Relaxed structures from a DFT study of interstitial Ti in HfO2 (Pca21)

They can include metastable forms and reference structures, such as a clean host or a free molecule. Learned potentials proposed many of the starting structures, and made any amorphous part.

A periodic cell (Hf64O128Ti, charge -1, atomic moments summing to 0.8 μB), relaxed in r2SCAN:
193
Lattice="0 10.0601 10.1175 0 10.0601 -10.1175 -10.4923 10.0601 0" pbc="T T T"
O -6.448 15.267 -8.856
O -1.181 10.24 -8.843
O -3.835 14.894 -8.838
O -1.927 12.921 -8.297
O -7.119 17.89 -8.274
Hf -0.161 8.888 -7.575
Hf -2.787 11.238 -7.576
Hf -5.412 13.909 -7.583
Hf -8.04 16.241 -7.567
O -1.418 10.245 -6.314
O -4.034 14.899 -6.316
O -6.658 15.266 -6.322
O -9.306 19.933 -6.289
O -0.7 7.876 -5.791
O -3.323 12.231 -5.775
O -5.944 12.908 -5.797
O -0.714 12.923 -5.764
O -8.57 17.259 -5.773
O -3.326 17.268 -5.777
O -5.944 17.924 -5.742
O -8.615 22.323 -5.671
Hf -2.448 8.879 -5.053
Hf -5.073 11.231 -5.053
Hf -7.691 13.903 -5.054
Hf -2.452 13.916 -5.048
Hf -5.063 16.245 -5.036
Hf -10.318 16.254 -5.038
Hf -7.687 18.919 -5.014
Hf -10.343 21.31 -5.018
O -1.168 5.192 -3.773
O -3.822 9.87 -3.8
O -6.437 10.227 -3.811
O -1.209 10.237 -3.786
O -9.046 14.909 -3.784
O -3.821 14.902 -3.786
O -6.445 15.277 -3.794
O -1.206 15.277 -3.786
O -9.068 19.939 -3.782
O -3.823 19.932 -3.778
O -6.442 20.313 -3.767
O -9.075 24.957 -3.786
O -1.896 7.875 -3.253
O -4.525 12.23 -3.255
O -7.127 12.903 -3.31
O -1.9 12.907 -3.258
O -9.766 17.293 -3.27
O -4.534 17.265 -3.235
O -1.912 17.944 -3.243
O -7.151 17.962 -3.224
O -9.8 22.278 -3.198
O -7.157 22.982 -3.241
Hf -8.075 11.251 -2.571
Hf -0.123 3.812 -2.476
Hf -2.776 6.201 -2.517
Hf -5.423 8.886 -2.514
Hf -0.154 8.9 -2.524
Hf -2.787 11.229 -2.535
Hf -5.442 13.891 -2.509
Hf -0.17 13.916 -2.516
Hf -8.044 16.284 -2.523
Hf -2.793 16.265 -2.524
Hf -5.398 18.955 -2.509
Hf -8.029 21.297 -2.518
O -1.426 5.229 -1.251
O -3.97 9.822 -1.269
O -6.637 10.204 -1.252
O -1.389 10.268 -1.263
O -4.039 14.897 -1.258
O -9.331 15.041 -1.278
O -6.625 15.326 -1.288
O -1.41 15.285 -1.262
O -9.269 19.939 -1.265
O -4.029 19.934 -1.254
O -6.649 20.318 -1.256
O -9.283 24.949 -1.26
O -8.802 12.547 -1.038
O -3.303 12.273 -0.77
O -8.599 27.302 -0.759
O -0.774 2.875 -0.708
O -3.3 7.185 -0.701
O -5.925 7.824 -0.748
O -0.69 7.91 -0.728
O -6.043 12.861 -0.741
O -0.692 12.934 -0.706
O -8.562 17.297 -0.706
O -3.316 17.266 -0.714
O -0.697 17.949 -0.71
O -5.929 17.969 -0.698
O -8.558 22.291 -0.711
O -3.339 22.297 -0.718
O -5.946 22.977 -0.716
Hf -2.461 3.865 0.005
Hf -5.053 6.179 0.012
Hf -2.426 8.885 0.004
Hf -4.941 11.196 0.045
Hf -10.314 11.277 0.03
Hf -2.445 13.928 0.001
Hf -7.738 14.062 -0.012
Hf -10.344 16.299 0.023
Hf -5.058 16.276 0.001
Hf -2.432 18.948 0.009
Hf -7.684 18.958 0.011
Hf -10.308 21.301 -0.001
Hf -5.063 21.297 0.008
Hf -7.691 23.977 0.004
Hf -10.319 26.323 -0.003
Hf -7.64 8.764 0.05
Ti -7.523 11.459 0.174
O -8.937 9.974 1.239
O -1.221 5.227 1.274
O -3.743 9.852 1.314
O -6.335 10.162 1.308
O -1.174 10.251 1.268
O -9.112 14.927 1.287
O -3.833 14.904 1.265
O -6.459 15.321 1.267
O -1.202 15.29 1.274
O -9.062 19.943 1.258
O -3.811 19.937 1.268
O -6.435 20.313 1.27
O -9.076 24.97 1.267
O -4.518 7.194 1.809
O -1.886 7.869 1.806
O -4.495 12.244 1.823
O -9.801 12.263 1.841
O -7.166 12.894 1.765
O -1.907 12.919 1.794
O -9.772 17.283 1.821
O -4.523 17.27 1.812
O -1.901 17.945 1.823
O -7.16 17.963 1.828
O -9.777 22.301 1.802
O -4.535 22.289 1.815
O -7.154 22.977 1.802
O -9.746 27.363 1.784
Hf -0.18 3.868 2.545
Hf -2.787 6.202 2.537
Hf -0.162 8.892 2.535
Hf -5.432 13.914 2.516
Hf -0.171 13.911 2.531
Hf -8.042 16.283 2.548
Hf -2.792 16.259 2.54
Hf -5.409 18.949 2.535
Hf -8.028 21.296 2.524
Hf -5.375 8.862 2.576
Hf -2.762 11.246 2.56
Hf -8.044 11.22 2.714
O -1.418 5.225 3.809
O -4.02 9.879 3.822
O -1.405 10.231 3.796
O -9.282 14.907 3.807
O -4.045 14.894 3.793
O -6.657 15.272 3.787
O -1.416 15.275 3.806
O -9.263 19.924 3.777
O -4.035 19.929 3.796
O -6.653 20.306 3.789
O -9.295 24.963 3.801
O -6.632 10.209 3.855
O -0.698 7.887 4.346
O -5.973 12.889 4.308
O -0.725 12.893 4.298
O -3.32 17.258 4.342
O -5.942 17.937 4.33
O -8.573 22.301 4.296
O -3.323 12.234 4.366
O -8.568 17.259 4.352
Hf -10.313 21.282 5.03
Hf -2.44 8.881 5.08
Hf -5.063 11.232 5.08
Hf -7.687 13.939 5.075
Hf -2.431 13.911 5.084
Hf -10.321 16.268 5.076
Hf -5.061 16.266 5.068
Hf -7.682 18.947 5.064
O -1.206 10.251 6.32
O -3.814 14.907 6.327
O -6.438 15.269 6.317
O -9.1 19.889 6.304
O -9.806 22.31 6.735
O -7.151 17.922 6.848
O -4.536 12.237 6.874
O -1.907 12.918 6.884
O -9.792 17.254 6.877
O -4.522 17.27 6.868
Hf -0.155 8.905 7.598
Hf -2.782 11.237 7.601
Hf -5.414 13.914 7.599
Hf -8.041 16.261 7.586
O -6.662 15.263 8.847
O -9.297 19.987 8.847
O -1.421 10.243 8.852
O -4.037 14.896 8.855

A periodic cell (Hf64O128Ti, charge +1, atomic moments summing to 0.9 μB), relaxed in r2SCAN:
193
Lattice="0 10.0601 10.1175 0 10.0601 -10.1175 -10.4923 10.0601 0" pbc="T T T"
O -6.438 15.278 -8.854
O -1.17 10.223 -8.829
O -3.822 14.903 -8.845
O -1.913 12.91 -8.316
O -7.111 17.903 -8.272
Hf -2.793 11.245 -7.565
Hf -5.407 13.916 -7.582
Hf -8.031 16.244 -7.569
Hf -0.188 8.863 -7.542
O -1.438 10.241 -6.297
O -4.029 14.907 -6.318
O -6.653 15.277 -6.321
O -9.332 19.952 -6.286
O -0.715 7.873 -5.78
O -3.333 12.236 -5.77
O -5.944 12.917 -5.786
O -0.723 12.918 -5.778
O -8.577 17.27 -5.781
O -3.324 17.275 -5.78
O -5.94 17.935 -5.745
O -8.633 22.338 -5.651
Hf -5.072 11.239 -5.055
Hf -7.686 13.913 -5.059
Hf -2.45 13.922 -5.05
Hf -2.467 8.875 -5.042
Hf -10.313 16.254 -5.044
Hf -5.061 16.253 -5.04
Hf -7.687 18.92 -5.016
Hf -10.375 21.314 -4.993
O -1.179 5.206 -3.782
O -3.838 9.874 -3.796
O -6.467 10.246 -3.801
O -1.221 10.235 -3.775
O -9.056 14.909 -3.791
O -3.829 14.894 -3.781
O -6.44 15.269 -3.794
O -1.21 15.279 -3.787
O -9.073 19.941 -3.782
O -3.82 19.936 -3.781
O -6.441 20.315 -3.784
O -9.076 24.967 -3.783
O -7.137 12.91 -3.282
O -1.896 12.906 -3.264
O -9.764 17.284 -3.265
O -1.896 7.88 -3.246
O -4.528 12.228 -3.242
O -4.525 17.265 -3.237
O -7.144 17.959 -3.234
O -1.904 17.951 -3.231
O -9.803 22.28 -3.19
O -7.153 22.988 -3.243
Hf -8.082 11.231 -2.662
Hf -0.145 3.848 -2.51
Hf -2.776 6.208 -2.518
Hf -5.415 8.883 -2.526
Hf -0.147 8.896 -2.518
Hf -2.772 11.227 -2.542
Hf -5.414 13.902 -2.518
Hf -0.164 13.922 -2.508
Hf -8.038 16.287 -2.534
Hf -2.79 16.265 -2.525
Hf -5.395 18.959 -2.513
Hf -8.027 21.301 -2.516
O -1.406 5.226 -1.262
O -3.981 9.835 -1.268
O -6.685 10.268 -1.265
O -1.386 10.265 -1.258
O -4.033 14.893 -1.253
O -9.292 14.985 -1.274
O -6.615 15.32 -1.29
O -1.401 15.296 -1.26
O -9.262 19.937 -1.26
O -4.023 19.935 -1.254
O -6.642 20.319 -1.263
O -9.273 24.965 -1.26
O -8.724 12.447 -0.937
O -3.272 12.274 -0.765
O -8.589 27.324 -0.758
O -0.737 2.869 -0.724
O -3.296 7.191 -0.707
O -5.917 7.857 -0.749
O -0.673 7.899 -0.726
O -6.026 12.852 -0.686
O -0.68 12.944 -0.699
O -8.549 17.278 -0.711
O -3.306 17.26 -0.712
O -5.923 17.965 -0.705
O -0.69 17.966 -0.706
O -8.549 22.297 -0.709
O -3.329 22.303 -0.722
O -5.938 22.985 -0.713
Hf -2.453 3.867 0.003
Hf -5.046 6.186 0.007
Hf -2.402 8.874 0.008
Hf -4.859 11.217 0.035
Hf -10.384 11.256 0.026
Hf -2.423 13.945 0.009
Hf -7.699 14.089 -0.022
Hf -10.321 16.288 0.017
Hf -5.043 16.287 0.007
Hf -2.442 18.944 0.017
Hf -7.677 18.959 0.008
Hf -10.295 21.306 0.006
Hf -5.059 21.302 0.009
Hf -7.684 23.981 0.008
Hf -10.31 26.331 -0.001
Hf -7.623 8.768 0.066
Ti -7.49 11.458 0.222
O -8.898 10.02 1.239
O -6.26 10.139 1.24
O -1.204 5.221 1.268
O -3.698 9.889 1.296
O -1.147 10.25 1.278
O -9.079 14.924 1.28
O -3.819 14.909 1.271
O -6.443 15.289 1.266
O -1.192 15.298 1.273
O -9.045 19.944 1.261
O -3.804 19.943 1.273
O -6.429 20.313 1.267
O -9.069 24.983 1.266
O -4.503 7.209 1.799
O -1.876 7.871 1.806
O -9.798 12.265 1.824
O -4.481 12.254 1.817
O -7.181 12.853 1.764
O -1.893 12.927 1.799
O -9.763 17.276 1.814
O -4.52 17.272 1.811
O -1.907 17.941 1.827
O -7.149 17.954 1.821
O -9.764 22.305 1.815
O -4.532 22.296 1.818
O -7.151 22.987 1.812
O -9.737 27.386 1.777
Hf -0.176 3.873 2.542
Hf -2.777 6.206 2.537
Hf -0.146 8.887 2.535
Hf -5.407 13.916 2.529
Hf -0.16 13.917 2.529
Hf -2.788 16.258 2.543
Hf -5.404 18.954 2.53
Hf -8.021 21.3 2.529
Hf -5.356 8.858 2.578
Hf -2.734 11.254 2.571
Hf -8.036 16.286 2.551
Hf -8.094 11.263 2.784
O -1.411 5.225 3.804
O -4.022 9.889 3.814
O -6.658 10.213 3.819
O -1.399 10.235 3.809
O -9.278 14.905 3.806
O -4.043 14.889 3.794
O -6.647 15.273 3.787
O -1.41 15.276 3.805
O -9.264 19.929 3.78
O -4.041 19.932 3.801
O -6.648 20.306 3.791
O -9.282 24.963 3.799
O -0.695 7.887 4.348
O -5.988 12.879 4.296
O -0.719 12.901 4.305
O -8.568 17.256 4.347
O -3.324 17.255 4.342
O -5.943 17.94 4.332
O -8.564 22.285 4.338
O -3.323 12.242 4.363
Hf -7.678 18.935 5.043
Hf -10.328 21.285 5.026
Hf -2.434 8.879 5.086
Hf -5.059 11.237 5.08
Hf -2.436 13.919 5.08
Hf -7.68 13.964 5.089
Hf -10.324 16.268 5.075
Hf -5.059 16.267 5.066
O -1.195 10.253 6.337
O -3.816 14.915 6.326
O -6.441 15.279 6.32
O -9.09 19.905 6.291
O -9.788 22.31 6.774
O -4.529 12.242 6.869
O -1.9 12.922 6.876
O -9.784 17.269 6.875
O -4.525 17.279 6.866
O -7.149 17.942 6.854
Hf -0.157 8.896 7.613
Hf -2.785 11.242 7.599
Hf -5.411 13.916 7.604
Hf -8.038 16.269 7.591
O -6.653 15.279 8.85
O -9.285 20.037 8.849
O -1.423 10.257 8.873
O -4.027 14.902 8.854

A periodic cell (Hf64O128Ti, charge +3, atomic moments summing to 0.9 μB), relaxed in r2SCAN:
193
Lattice="0 10.0601 10.1175 0 10.0601 -10.1175 -10.4923 10.0601 0" pbc="T T T"
O -1.067 10.153 -8.809
O -3.824 14.894 -8.847
O -6.443 15.282 -8.843
O -1.909 12.869 -8.348
O -7.09 17.892 -8.244
Hf -5.419 13.904 -7.577
Hf -8.032 16.217 -7.553
Hf -0.256 8.78 -7.463
Hf -2.807 11.248 -7.539
O -9.359 20 -6.383
O -1.486 10.204 -6.272
O -4.049 14.903 -6.314
O -6.677 15.268 -6.308
O -3.364 12.229 -5.772
O -5.968 12.905 -5.78
O -0.766 12.891 -5.798
O -8.64 17.293 -5.824
O -3.357 17.281 -5.808
O -5.961 17.924 -5.756
O -0.763 7.836 -5.74
O -8.693 22.347 -5.563
Hf -2.526 8.854 -5.013
Hf -5.1 11.227 -5.049
Hf -7.697 13.888 -5.039
Hf -2.474 13.915 -5.043
Hf -10.329 16.221 -5.025
Hf -5.082 16.246 -5.036
Hf -7.701 18.909 -5.048
Hf -10.44 21.293 -4.986
O -1.206 5.2 -3.78
O -3.876 9.856 -3.775
O -6.493 10.24 -3.782
O -1.259 10.214 -3.768
O -9.076 14.905 -3.79
O -3.849 14.882 -3.776
O -6.455 15.254 -3.789
O -1.231 15.261 -3.785
O -9.113 19.916 -3.833
O -3.853 19.926 -3.78
O -6.477 20.304 -3.82
O -9.099 24.948 -3.779
O -7.156 12.893 -3.251
O -1.899 12.88 -3.287
O -9.781 17.264 -3.257
O -7.163 17.949 -3.27
O -7.16 22.974 -3.256
O -1.923 7.872 -3.227
O -4.535 12.218 -3.243
O -4.543 17.257 -3.245
O -1.936 17.934 -3.246
O -9.839 22.243 -3.173
Hf -8.13 11.196 -2.674
Hf -2.774 11.211 -2.556
Hf -0.183 3.846 -2.519
Hf -2.798 6.201 -2.505
Hf -5.446 8.867 -2.512
Hf -0.163 8.884 -2.523
Hf -5.408 13.89 -2.531
Hf -0.176 13.899 -2.505
Hf -8.047 16.295 -2.549
Hf -2.81 16.258 -2.524
Hf -5.412 18.958 -2.525
Hf -8.05 21.282 -2.539
O -1.412 5.215 -1.259
O -6.863 10.197 -1.271
O -1.396 10.255 -1.253
O -9.291 14.943 -1.272
O -6.629 15.309 -1.294
O -1.405 15.297 -1.264
O -9.265 19.915 -1.28
O -6.656 20.31 -1.282
O -9.283 24.953 -1.261
O -4.007 9.845 -1.244
O -4.048 14.892 -1.248
O -4.051 19.923 -1.249
O -1.479 20.318 -1.211
O -3.211 12.312 -0.808
O -8.591 12.378 -0.816
O -8.603 27.301 -0.794
O -0.693 2.858 -0.724
O -3.318 7.198 -0.716
O -5.969 7.853 -0.734
O -0.672 7.884 -0.73
O -5.97 12.818 -0.674
O -0.667 12.951 -0.69
O -8.553 17.245 -0.711
O -3.322 17.256 -0.712
O -5.942 17.945 -0.728
O -0.72 17.938 -0.731
O -8.547 22.285 -0.728
O -3.343 22.311 -0.738
O -5.948 22.98 -0.706
Hf -7.743 14.164 -0.058
Hf -2.454 3.85 0.003
Hf -5.048 6.169 0.006
Hf -2.376 8.85 0.021
Hf -10.372 11.252 0.049
Hf -2.4 13.975 0.01
Hf -10.335 16.283 0.02
Hf -5.044 16.295 0.005
Hf -2.445 18.935 0.023
Hf -7.681 18.95 -0.004
Hf -10.293 21.295 -0.001
Hf -5.063 21.296 0.012
Hf -7.698 23.967 0.009
Hf -10.325 26.322 -0.023
Hf -7.67 8.631 0.137
Hf -4.654 11.253 0.11
Ti -7.233 11.436 0.177
O -6.102 10.077 1.132
O -8.62 10.267 1.087
O -1.206 5.202 1.27
O -3.58 9.936 1.335
O -1.087 10.239 1.297
O -9.064 14.925 1.277
O -3.817 14.905 1.277
O -6.454 15.227 1.253
O -1.181 15.312 1.282
O -9.021 19.939 1.256
O -3.772 19.95 1.286
O -6.418 20.293 1.261
O -9.079 25.01 1.271
O -7.173 12.747 1.631
O -9.658 27.514 1.663
O -4.489 7.223 1.766
O -1.863 7.842 1.792
O -1.881 12.934 1.779
O -9.764 17.26 1.81
O -4.533 17.258 1.81
O -7.146 17.928 1.807
O -1.921 17.903 1.837
O -9.75 22.314 1.799
O -4.538 22.29 1.824
O -7.159 22.983 1.813
O -9.798 12.269 1.895
O -4.429 12.281 1.862
Hf -2.785 6.196 2.537
Hf -0.141 8.871 2.539
Hf -5.391 13.936 2.536
Hf -0.161 13.905 2.528
Hf -5.412 18.944 2.534
Hf -8.028 21.292 2.53
Hf -0.206 3.868 2.557
Hf -5.32 8.848 2.589
Hf -2.664 11.286 2.639
Hf -2.803 16.238 2.555
Hf -8.046 16.295 2.565
Hf -8.112 11.391 2.906
O -1.433 5.209 3.809
O -4.036 9.903 3.828
O -6.694 10.182 3.751
O -1.401 10.201 3.839
O -9.288 14.885 3.808
O -4.068 14.867 3.806
O -6.648 15.257 3.785
O -1.424 15.256 3.812
O -9.276 19.924 3.779
O -4.072 19.918 3.818
O -6.666 20.296 3.796
O -9.295 24.958 3.802
O -6.122 12.79 4.17
O -0.717 7.864 4.348
O -0.765 12.851 4.272
O -8.587 17.243 4.347
O -3.354 17.234 4.345
O -5.967 17.925 4.323
O -3.364 12.252 4.387
O -8.59 22.276 4.35
Hf -7.695 18.923 5.042
Hf -10.344 21.266 5.038
Hf -2.457 8.856 5.096
Hf -5.085 11.23 5.078
Hf -2.455 13.919 5.099
Hf -7.695 13.986 5.116
Hf -10.35 16.26 5.084
Hf -5.081 16.269 5.076
O -3.836 14.915 6.33
O -6.459 15.262 6.32
O -9.117 19.883 6.277
O -1.225 10.254 6.354
O -4.556 12.24 6.847
O -7.156 17.924 6.843
O -9.804 22.309 6.804
O -1.918 12.916 6.881
O -9.8 17.254 6.872
O -4.548 17.281 6.869
Hf -0.195 8.883 7.611
Hf -2.805 11.224 7.603
Hf -5.42 13.9 7.622
Hf -8.051 16.249 7.574
O -9.419 20.056 8.812
O -4.034 14.896 8.858
O -6.667 15.271 8.851

A periodic cell (Hf64O128Ti, charge -2), relaxed in r2SCAN:
193
Lattice="0 10.0601 10.1175 0 10.0601 -10.1175 -10.4923 10.0601 0" pbc="T T T"
O -1.239 10.245 -8.88
O -6.454 15.263 -8.856
O -3.831 14.875 -8.833
O -9.077 20.019 -8.829
O -1.827 12.834 -8.313
O -7.141 17.876 -8.272
Hf -0.168 8.934 -7.583
Hf -2.804 11.2 -7.586
Hf -5.417 13.904 -7.595
Hf -8.065 16.234 -7.553
O -1.458 10.187 -6.328
O -4.039 14.893 -6.321
O -6.656 15.255 -6.33
O -9.238 19.752 -6.23
O -0.718 7.851 -5.784
O -3.314 12.224 -5.781
O -5.947 12.897 -5.825
O -3.32 17.244 -5.772
O -5.944 17.928 -5.757
O -8.546 17.192 -5.739
O -0.721 13 -5.603
O -8.484 22.262 -5.464
Hf -5.078 11.235 -5.063
Hf -7.702 13.906 -5.073
Hf -10.323 21.307 -5.117
Hf -2.459 8.863 -5.043
Hf -2.473 13.931 -5.03
Hf -5.076 16.245 -5.043
Hf -10.322 16.26 -5.034
Hf -7.688 18.93 -5.043
O -1.176 5.179 -3.782
O -3.849 9.863 -3.803
O -6.453 10.212 -3.833
O -1.243 10.241 -3.811
O -9.043 14.889 -3.764
O -3.849 14.91 -3.778
O -6.453 15.268 -3.791
O -1.232 15.298 -3.78
O -9.088 19.926 -3.769
O -3.839 19.93 -3.793
O -6.464 20.31 -3.792
O -9.091 24.961 -3.775
O -7.113 12.873 -3.376
O -1.908 7.87 -3.251
O -4.549 12.226 -3.261
O -9.79 17.28 -3.257
O -1.959 12.942 -3.199
O -4.541 17.274 -3.249
O -7.165 17.946 -3.215
O -1.922 17.948 -3.231
O -9.825 22.283 -3.156
O -7.161 23.016 -3.163
Hf -8.077 11.245 -2.66
Hf -0.113 3.798 -2.498
Hf -2.783 6.194 -2.523
Hf -5.428 8.876 -2.533
Hf -0.165 8.917 -2.545
Hf -2.8 11.227 -2.548
Hf -5.477 13.886 -2.5
Hf -0.197 13.906 -2.515
Hf -8.065 16.279 -2.493
Hf -2.815 16.261 -2.521
Hf -5.432 18.95 -2.521
Hf -8.072 21.309 -2.539
O -1.452 5.224 -1.259
O -4.014 9.831 -1.274
O -6.667 10.227 -1.282
O -1.414 10.268 -1.273
O -4.081 14.888 -1.256
O -6.697 15.261 -1.264
O -9.289 19.942 -1.264
O -4.055 19.922 -1.263
O -6.667 20.317 -1.272
O -9.308 24.948 -1.252
O -8.792 12.542 -1.203
O -9.381 15.024 -1.236
O -1.444 15.288 -1.25
O -0.832 2.842 -0.81
O -5.956 7.819 -0.759
O -3.345 12.254 -0.757
O -8.619 27.297 -0.758
O -3.326 7.192 -0.716
O -0.704 7.911 -0.727
O -6.106 12.82 -0.746
O -0.713 12.932 -0.691
O -3.341 17.245 -0.713
O -8.582 17.301 -0.703
O -5.95 17.946 -0.709
O -0.699 17.953 -0.716
O -8.569 22.285 -0.692
O -3.351 22.287 -0.725
O -5.944 22.985 -0.69
Hf -10.423 11.254 -0.056
Hf -2.447 3.87 0.003
Hf -5.061 6.18 0.018
Hf -2.437 8.88 -0.008
Hf -5.014 11.196 0.02
Hf -2.469 13.914 -0.003
Hf -5.104 16.248 0.01
Hf -2.464 18.922 -0.003
Hf -7.702 18.96 -0.005
Hf -10.32 21.299 -0.004
Hf -5.073 21.291 -0.004
Hf -7.703 23.974 0.001
Hf -10.337 26.319 0.011
Hf -7.647 8.75 0.066
Hf -7.841 13.976 0.068
Hf -10.372 16.296 0.066
Ti -7.768 11.373 0.162
O -6.35 10.089 1.199
O -1.227 5.171 1.266
O -3.766 9.859 1.283
O -1.193 10.246 1.259
O -9.442 12.523 1.276
O -3.839 14.898 1.262
O -9.083 15.034 1.315
O -6.464 15.272 1.274
O -1.218 15.28 1.273
O -9.073 19.942 1.25
O -3.841 19.909 1.261
O -6.445 20.313 1.261
O -9.088 24.961 1.271
O -4.524 7.189 1.805
O -1.898 7.851 1.787
O -4.508 12.223 1.802
O -7.103 12.843 1.819
O -1.923 12.911 1.785
O -9.782 17.31 1.846
O -4.545 17.254 1.811
O -1.912 17.937 1.801
O -7.165 17.958 1.811
O -9.791 22.29 1.807
O -4.515 22.288 1.806
O -7.159 22.972 1.8
O -9.764 27.354 1.794
Hf -2.767 6.171 2.533
Hf -0.183 8.89 2.532
Hf -2.786 11.237 2.541
Hf -5.436 13.885 2.528
Hf -0.187 13.905 2.522
Hf -2.797 16.256 2.532
Hf -5.423 18.941 2.524
Hf -8.035 21.29 2.514
Hf -0.112 3.644 2.628
Hf -5.4 8.872 2.558
Hf -8.032 16.284 2.558
Hf -8.31 11.3 2.772
O -1.399 5.206 3.796
O -4.038 9.862 3.803
O -6.666 10.242 3.786
O -1.432 10.217 3.785
O -9.245 14.839 3.822
O -4.029 14.889 3.795
O -6.636 15.287 3.796
O -1.421 15.264 3.796
O -9.275 19.907 3.766
O -4.058 19.928 3.79
O -6.668 20.293 3.778
O -9.307 24.933 3.806
O -0.709 7.872 4.348
O -3.336 12.219 4.345
O -0.745 12.877 4.269
O -3.339 17.254 4.328
O -5.959 17.927 4.326
O -8.573 22.281 4.29
O -5.931 12.933 4.366
O -8.586 17.233 4.365
Hf -5.096 11.22 5.049
Hf -7.694 18.923 5.045
Hf -10.341 21.269 4.993
Hf -2.456 8.865 5.075
Hf -2.446 13.903 5.064
Hf -7.66 13.954 5.119
Hf -10.335 16.226 5.052
Hf -5.062 16.249 5.054
O -1.207 10.232 6.301
O -3.819 14.901 6.328
O -6.439 15.283 6.336
O -9.109 19.885 6.287
O -9.812 22.299 6.671
O -1.917 12.894 6.838
O -4.553 12.228 6.873
O -9.808 17.251 6.87
O -4.535 17.268 6.858
O -7.172 17.928 6.853
Hf -0.167 8.883 7.586
Hf -2.808 11.24 7.582
Hf -5.416 13.907 7.613
Hf -8.062 16.258 7.593
O -1.453 10.2 8.809
O -4.042 14.896 8.866
O -6.677 15.268 8.855
O -9.244 20.039 8.858

A periodic cell (Hf32O64Ti, charge +4), relaxed in HSE06:
97
Lattice="10.4923 0 0 5.2462 -10.0601 0 5.2462 0 -10.1175" pbc="T T T"
Hf 18.537 -6.291 -10.089
Hf 13.342 -6.226 -10.086
Hf 10.687 -3.82 -10.084
Hf 13.336 -1.171 -10.09
O 20.017 -9.929 -8.87
O 9.29 -4.935 -8.852
O 14.532 -4.79 -8.869
O 6.754 -0.185 -8.864
O 14.556 -9.864 -8.841
O 17.189 -5.266 -8.839
O 11.941 -5.188 -8.837
O 11.873 -0.217 -8.819
O 16.296 -7.729 -8.512
O 11.122 -7.82 -8.369
O 6.018 -2.947 -8.379
O 8.604 -2.297 -8.44
O 13.756 -7.145 -8.286
O 11.179 -2.883 -8.275
O 13.881 -2.155 -8.32
O 8.511 -7.468 -8.207
Hf 15.516 -6.092 -7.604
Hf 10.461 -5.97 -7.583
Hf 7.722 -3.918 -7.611
Hf 12.961 -3.793 -7.593
Hf 5.148 -1.401 -7.576
Hf 12.93 -8.878 -7.549
Ti 9.694 -8.699 -7.457
Hf 10.137 -1.258 -7.52
Hf 17.44 -8.849 -7.367
O 8.56 -9.903 -6.524
O 11.06 -9.732 -6.544
O 8.509 -0.201 -6.408
O 6.478 -5.201 -6.304
O 11.767 -5.166 -6.284
O 9.13 -4.892 -6.321
O 14.35 -4.776 -6.3
O 16.289 -9.976 -6.235
O 9.799 -7.353 -6.025
O 7.049 -2.76 -5.966
O 15 -7.242 -5.927
O 12.37 -2.75 -5.849
O 4.549 -2.14 -5.778
O 12.416 -7.83 -5.723
O 9.725 -2.298 -5.742
O 7.034 -7.792 -5.608
Hf 13.372 -6.197 -5.057
Hf 8.071 -6.174 -5.042
Hf 5.448 -3.863 -5.046
Hf 10.734 -3.85 -4.994
Hf 13.302 -1.223 -4.973
Hf 8.04 -1.393 -4.87
Hf 10.732 -8.647 -4.697
Hf 15.78 -8.633 -4.679
O 6.724 -0.108 -3.859
O 14.584 -10.015 -3.761
O 9.378 -9.95 -3.849
O 6.735 -5.229 -3.765
O 12 -5.234 -3.766
O 9.331 -4.881 -3.782
O 14.611 -4.882 -3.752
O 11.987 -0.109 -3.813
O 8.939 -7.395 -3.52
O 14.164 -7.422 -3.456
O 6.162 -2.783 -3.381
O 11.342 -2.855 -3.284
O 3.457 -2.24 -3.288
O 11.486 -7.774 -3.085
O 8.728 -2.282 -3.148
O 6.166 -7.817 -3.034
Hf 7.863 -8.908 -2.55
Hf 5.171 -1.218 -2.55
Hf 13.098 -8.948 -2.482
Hf 10.4 -6.152 -2.469
Hf 13.045 -3.883 -2.489
Hf 10.438 -1.242 -2.49
Hf 5.143 -6.158 -2.422
Hf 7.763 -3.897 -2.45
O 9.206 -9.901 -1.304
O 9.17 -4.864 -1.257
O 1.37 -0.235 -1.318
O 6.584 -0.249 -1.306
O 14.468 -9.895 -1.241
O 11.806 -5.267 -1.237
O 6.523 -5.208 -1.214
O 3.882 -4.895 -1.223
O 9.789 -7.247 -0.808
O 1.954 -2.862 -0.763
O 4.592 -2.206 -0.805
O 12.493 -7.975 -0.696
O 7.278 -7.925 -0.701
O 4.562 -7.249 -0.717
O 7.207 -2.861 -0.681
O 9.846 -2.179 -0.691
Hf 5.564 -8.943 -0.15
Hf 10.684 -8.945 -0.078
Hf 10.733 -3.876 -0.033
Hf 2.855 -1.177 -0.015
